Relaxed structures: Ba2RuTaO6

In Ba2RuTaO6, one Ta atom in 4 was replaced by Ge or Mo. All runs used one cell of 40 atoms, in which the atoms and the lattice relaxed.

Ge substituting for Ta in Ba2RuTaO6 (Fm-3m), 1 in 4, spin-polarized, relaxed in PBEsol (VASP):
{"group": "Pm-3m", "cell": {"a": 8.014}, "sites": [["Ba", "8g", 0.2541, 0.2541, 0.2541], ["Ge", "1b", 0.5, 0.5, 0.5], ["O", "6e", 0, 0, 0.2519], ["O", "6f", 0.2584, 0.5, 0.5], ["O", "12h", 0, 0.2484, 0.5], ["Ru", "1a", 0, 0, 0], ["Ru", "3c", 0, 0.5, 0.5], ["Ta", "3d", 0, 0, 0.5]]}

Mo substituting for Ta in Ba2RuTaO6 (Fm-3m), 1 in 4, spin-polarized, relaxed in PBEsol (VASP):
{"group": "Pm-3m", "cell": {"a": 8.031}, "sites": [["Ba", "8g", 0.25, 0.25, 0.25], ["Mo", "1b", 0.5, 0.5, 0.5], ["O", "6e", 0, 0, 0.2522], ["O", "6f", 0.255, 0.5, 0.5], ["O", "12h", 0, 0.2472, 0.5], ["Ru", "1a", 0, 0, 0], ["Ru", "3c", 0, 0.5, 0.5], ["Ta", "3d", 0, 0, 0.5]]}
